Relaxed structures: HfO2

The outermost plane of Hf on both faces of a (100) film of HfO2 was replaced by Ti, Zr or Sn. The film has 15 atoms in its cell. They relaxed, at the in-plane lattice that an earlier step gave it.

A (100) film of HfO2, about 9 Å thick, relaxed in LDA (Quantum ESPRESSO):
15
Lattice="3.5272 0 0 0 5.075 0 0 0 20.0199" pbc="T T F"
O 1.764 3.876 6.408
O 1.764 1.221 6.456
Hf 0 5.011 6.681
Hf 1.764 2.51 8.051
O 0 1.182 8.236
O 0 3.692 8.228
Hf 0 0.125 10.01
O 1.764 1.703 10.01
O 1.764 4.245 10.01
O 0 1.182 11.784
O 0 3.692 11.792
Hf 1.764 2.51 11.969
Hf 0 5.011 13.339
O 1.764 1.221 13.564
O 1.764 3.876 13.612

A (100) film of HfO2, about 9 Å thick, with Ti for the outermost Hf, relaxed in LDA (Quantum ESPRESSO):
15
Lattice="3.5272 0 0 0 5.075 0 0 0 20.1739" pbc="T T F"
O 1.764 1.238 6.573
O 1.764 4.007 6.625
Ti 0 5.003 6.903
Hf 1.764 2.501 8.116
O 0 1.129 8.307
O 0 3.673 8.297
Hf 0 0.081 10.087
O 1.764 1.667 10.087
O 1.764 4.206 10.087
O 0 1.129 11.867
O 0 3.673 11.877
Hf 1.764 2.501 12.058
Ti 0 5.003 13.271
O 1.764 4.007 13.549
O 1.764 1.238 13.601

A (100) film of HfO2, about 9 Å thick, with Zr for the outermost Hf, relaxed in LDA (Quantum ESPRESSO):
15
Lattice="3.5272 0 0 0 5.075 0 0 0 20.1739" pbc="T T F"
O 1.764 1.239 6.529
O 1.764 3.872 6.482
Zr 0 5.017 6.742
Hf 1.764 2.512 8.136
O 0 1.183 8.318
O 0 3.691 8.311
Hf 0 0.114 10.087
O 1.764 1.686 10.087
O 1.764 4.227 10.087
O 0 1.183 11.856
O 0 3.691 11.863
Hf 1.764 2.512 12.038
Zr 0 5.017 13.432
O 1.764 1.239 13.645
O 1.764 3.872 13.692

A (100) film of HfO2, about 9 Å thick, with Sn for the outermost Hf, relaxed in LDA (Quantum ESPRESSO):
15
Lattice="3.5272 0 0 0 5.075 0 0 0 20.1739" pbc="T T F"
O 1.764 1.319 6.5
O 1.764 3.925 6.461
Sn 0 0 6.674
Hf 1.764 2.526 8.215
O 0 1.149 8.338
O 0 3.644 8.296
Hf 0 0.056 10.087
O 1.764 1.601 10.087
O 1.764 4.124 10.087
O 0 1.149 11.836
O 0 3.644 11.878
Hf 1.764 2.526 11.959
Sn 0 0 13.499
O 1.764 1.319 13.674
O 1.764 3.925 13.713
